Relaxed structures: WTeO6

Biaxial strain was applied to WTeO6 in the (100) plane. Positive strain is tensile. Indices refer to the conventional cell of the ordered crystal (Cmmm). The atoms and the rest of the lattice relaxed, so that the only stress is the imposed one.

WTeO6 (Cmmm), unstable to distortion according to a learned potential, relaxed in PBEsol (GPAW):
{"group": "Cmmm", "cell": {"a": 7.309, "b": 12.674, "c": 7.572}, "sites": [["O", "4i", 0, 0.2005, 0], ["O", "4j", 0, 0.2135, 0.5], ["O", "4l", 0, 0.5, 0.2487], ["O", "8m", 0.25, 0.25, 0.2506], ["O", "8p", 0.1851, 0.3947, 0], ["O", "8q", 0.1862, 0.3957, 0.5], ["Te", "2c", 0, 0.5, 0.5], ["Te", "4e", 0.25, 0.25, 0], ["W", "2b", 0, 0.5, 0], ["W", "4f", 0.25, 0.25, 0.5]]}

WTeO6 (Cmmm), -1.6% biaxial strain in the (100) plane, relaxed in r2SCAN (VASP):
{"group": "Cmmm", "cell": {"a": 7.353, "b": 12.473, "c": 7.447}, "sites": [["O", "4i", 0, 0.2032, 0], ["O", "4j", 0, 0.2128, 0.5], ["O", "4l", 0, 0.5, 0.25], ["O", "8m", 0.25, 0.25, 0.2494], ["O", "8p", 0.1865, 0.3953, 0], ["O", "8q", 0.1862, 0.397, 0.5], ["Te", "2c", 0, 0.5, 0.5], ["Te", "4e", 0.25, 0.25, 0], ["W", "2b", 0, 0.5, 0], ["W", "4f", 0.25, 0.25, 0.5]]}

WTeO6 (Cmmm), -1.6% biaxial strain in the (100) plane, relaxed in PBEsol (GPAW):
{"group": "Cmmm", "cell": {"a": 7.348, "b": 12.471, "c": 7.451}, "sites": [["O", "4i", 0, 0.2011, 0], ["O", "4j", 0, 0.2137, 0.5], ["O", "4l", 0, 0.5, 0.2493], ["O", "8m", 0.25, 0.25, 0.2501], ["O", "8p", 0.1865, 0.3957, 0], ["O", "8q", 0.1874, 0.397, 0.5], ["Te", "2c", 0, 0.5, 0.5], ["Te", "4e", 0.25, 0.25, 0], ["W", "2b", 0, 0.5, 0], ["W", "4f", 0.25, 0.25, 0.5]]}

WTeO6 (Cmmm), -0.8% biaxial strain in the (100) plane, relaxed in r2SCAN (VASP):
{"group": "Cmmm", "cell": {"a": 7.332, "b": 12.575, "c": 7.507}, "sites": [["O", "4i", 0, 0.203, 0], ["O", "4j", 0, 0.2127, 0.5], ["O", "4l", 0, 0.5, 0.2498], ["O", "8m", 0.25, 0.25, 0.2496], ["O", "8p", 0.1858, 0.3947, 0], ["O", "8q", 0.1856, 0.3964, 0.5], ["Te", "2c", 0, 0.5, 0.5], ["Te", "4e", 0.25, 0.25, 0], ["W", "2b", 0, 0.5, 0], ["W", "4f", 0.25, 0.25, 0.5]]}

WTeO6 (Cmmm), -0.8% biaxial strain in the (100) plane, relaxed in PBEsol (GPAW):
{"group": "Cmmm", "cell": {"a": 7.328, "b": 12.572, "c": 7.511}, "sites": [["O", "4i", 0, 0.2008, 0], ["O", "4j", 0, 0.2136, 0.5], ["O", "4l", 0, 0.5, 0.249], ["O", "8m", 0.25, 0.25, 0.2504], ["O", "8p", 0.1858, 0.3952, 0], ["O", "8q", 0.1868, 0.3963, 0.5], ["Te", "2c", 0, 0.5, 0.5], ["Te", "4e", 0.25, 0.25, 0], ["W", "2b", 0, 0.5, 0], ["W", "4f", 0.25, 0.25, 0.5]]}

WTeO6 (Cmmm), +0.8% biaxial strain in the (100) plane, relaxed in r2SCAN (VASP):
{"group": "Cmmm", "cell": {"a": 7.294, "b": 12.778, "c": 7.628}, "sites": [["O", "4i", 0, 0.2025, 0], ["O", "4j", 0, 0.2125, 0.5], ["O", "4l", 0, 0.5, 0.2492], ["O", "8m", 0.25, 0.25, 0.25], ["O", "8p", 0.1846, 0.3937, 0], ["O", "8q", 0.1845, 0.3952, 0.5], ["Te", "2c", 0, 0.5, 0.5], ["Te", "4e", 0.25, 0.25, 0], ["W", "2b", 0, 0.5, 0], ["W", "4f", 0.25, 0.25, 0.5]]}

WTeO6 (Cmmm), +0.8% biaxial strain in the (100) plane, relaxed in PBEsol (GPAW):
{"group": "Cmmm", "cell": {"a": 7.291, "b": 12.775, "c": 7.633}, "sites": [["O", "4i", 0, 0.2003, 0], ["O", "4j", 0, 0.2134, 0.5], ["O", "4l", 0, 0.5, 0.2484], ["O", "8m", 0.25, 0.25, 0.2509], ["O", "8p", 0.1846, 0.3942, 0], ["O", "8q", 0.1856, 0.3951, 0.5], ["Te", "2c", 0, 0.5, 0.5], ["Te", "4e", 0.25, 0.25, 0], ["W", "2b", 0, 0.5, 0], ["W", "4f", 0.25, 0.25, 0.5]]}

WTeO6 (Cmmm), +1.6% biaxial strain in the (100) plane, relaxed in r2SCAN (VASP):
{"group": "Cmmm", "cell": {"a": 7.276, "b": 12.879, "c": 7.689}, "sites": [["O", "4i", 0, 0.2023, 0], ["O", "4j", 0, 0.2125, 0.5], ["O", "4l", 0, 0.5, 0.2488], ["O", "8m", 0.25, 0.25, 0.2503], ["O", "8p", 0.1841, 0.3933, 0], ["O", "8q", 0.184, 0.3947, 0.5], ["Te", "2c", 0, 0.5, 0.5], ["Te", "4e", 0.25, 0.25, 0], ["W", "2b", 0, 0.5, 0], ["W", "4f", 0.25, 0.25, 0.5]]}

WTeO6 (Cmmm), +1.6% biaxial strain in the (100) plane, relaxed in PBEsol (GPAW):
{"group": "Cmmm", "cell": {"a": 7.275, "b": 12.877, "c": 7.693}, "sites": [["O", "4i", 0, 0.2, 0], ["O", "4j", 0, 0.2133, 0.5], ["O", "4l", 0, 0.5, 0.2479], ["O", "8m", 0.25, 0.25, 0.2512], ["O", "8p", 0.1841, 0.3938, 0], ["O", "8q", 0.185, 0.3945, 0.5], ["Te", "2c", 0, 0.5, 0.5], ["Te", "4e", 0.25, 0.25, 0], ["W", "2b", 0, 0.5, 0], ["W", "4f", 0.25, 0.25, 0.5]]}

WTeO6 (Cmmm), +1.6% biaxial strain in the (100) plane, other dimensions held, relaxed in r2SCAN (VASP):
{"group": "Cmmm", "cell": {"a": 7.312, "b": 12.879, "c": 7.689}, "sites": [["O", "4i", 0, 0.2027, 0], ["O", "4j", 0, 0.2132, 0.5], ["O", "4l", 0, 0.5, 0.2488], ["O", "8m", 0.25, 0.25, 0.2503], ["O", "8p", 0.1836, 0.3933, 0], ["O", "8q", 0.1837, 0.3947, 0.5], ["Te", "2c", 0, 0.5, 0.5], ["Te", "4e", 0.25, 0.25, 0], ["W", "2b", 0, 0.5, 0], ["W", "4f", 0.25, 0.25, 0.5]]}

WTeO6 (Cmmm), +1.6% biaxial strain in the (100) plane, other dimensions held, relaxed in PBEsol (GPAW):
{"group": "Cmmm", "cell": {"a": 7.309, "b": 12.877, "c": 7.693}, "sites": [["O", "4i", 0, 0.2004, 0], ["O", "4j", 0, 0.214, 0.5], ["O", "4l", 0, 0.5, 0.2479], ["O", "8m", 0.25, 0.25, 0.2512], ["O", "8p", 0.1836, 0.3938, 0], ["O", "8q", 0.1847, 0.3946, 0.5], ["Te", "2c", 0, 0.5, 0.5], ["Te", "4e", 0.25, 0.25, 0], ["W", "2b", 0, 0.5, 0], ["W", "4f", 0.25, 0.25, 0.5]]}
